Crystal record: Sn4SSeTe2 (R-3m)

Sn4SSeTe2 was modelled from Pb4SSeTe2 (R-3m; itself made from Pb2STe by substitution) by replacing Pb by Sn.

VASP relaxed the cell in r2SCAN, with PBE PAW potentials (S, Se, Sn_d, Te), a 450 eV cutoff, Gaussian smearing of 0.02 eV. A copy was also relaxed with PBEsol (VASP) and the machine-learned potential PET-MAD-S 1.6.

Computing times, on virtual CPUs of a shared AMD EPYC server
Method | k-points | One run
r2SCAN (VASP) | 7×7×7 | 3.8 min on 4 CPUs
PBEsol (VASP) | 7×7×7 | 2.6 min on 2 CPUs
HSE06 (VASP) | 4×4×4 | 17 min on 16 CPUs
PET-MAD-S 1.6 | n/a | under 1 s on 1 CPU
One run is the wall time to compute the 8-atom cell from scratch, at fixed geometry with those k-points, plus any analysis of its bands, orbitals and charges, which differs between methods.

The formation energy's elemental references include the S8 molecule.

Property | r2SCAN | PBEsol | PET-MAD-S 1.6
Formation energy (eV/atom) | −0.318 | −0.361 | −0.335
Volume per atom (Å³) | 28.92 | 27.84 | 29.17
Bulk modulus (GPa) | n/a | n/a | 44

It has no band gap in r2SCAN.

At 0 K, PET-MAD-S 1.6 finds it unstable, with imaginary vibration at the zone centre (down to 47i cm⁻¹).

The crystal is trigonal (R-3m). Its primitive cell in extended XYZ format, in Å:
8
Lattice="-2.1752 3.7675 0 2.1752 3.7675 0 -2.1752 -1.2558 -14.1149" pbc="T T T"
S -2.175 1.256 -7.057
Se 0 0 0
Te 0 2.512 -3.602
Te -2.175 3.768 -10.513
Sn -2.175 1.256 -12.431
Sn 0 2.512 -8.599
Sn -2.175 3.768 -5.516
Sn 0 5.023 -1.684